Crystal record: Au3Cd2 (P-3m1)

Au3Cd2 was modelled from Au3In2 (P-3m1) by replacing In by Cd.

PBEsol: plane-wave DFT (VASP), gave the structure
SevenNet-0: machine-learned potential, relaxed for itself

Computing times, on virtual CPUs of a shared server
Method | k-points | One run
PBEsol (VASP) | 10×10×7 | 78 s on 1 CPU
r2SCAN (VASP) | 10×10×7 | 6.3 min on 1 CPU
SevenNet-0 | n/a | under 1 s on 1 CPU
One run is the wall time to compute the 5-atom cell from scratch, at fixed geometry with those k-points, plus any analysis of its bands, orbitals and charges, which differs between methods.

A machine-learned potential finds that this structure, once disturbed, distorts and gains at least 7 meV per atom. The density of states is a broadened average over interpolated bands, and can be 20% or more from the value at the Fermi level itself.

The crystal is trigonal (P-3m1). Its primitive cell in POSCAR format:
Au3Cd2
1.0
4.5391 0 0
-2.2695 3.931 0
0 0 5.6409
Cd Au
2 3
Direct
0.6667 0.3333 0.3474
0.3333 0.6667 0.6526
0.6667 0.3333 0.8365
0.3333 0.6667 0.1635
0 0 0

At 0 K, SevenNet-0 finds almost no stiffness against one strain.

Property | Method and value
Formation energy (eV/atom) | PBEsol gives −0.093, SevenNet-0 gives −0.144
Volume per atom (Å³) | PBEsol gives 20.13, SevenNet-0 gives 21.46
Density of states at E_F (states/eV per atom) | PBEsol gives 0.31

It has no band gap in PBEsol, and the states at the Fermi level are mainly Au d and Au p.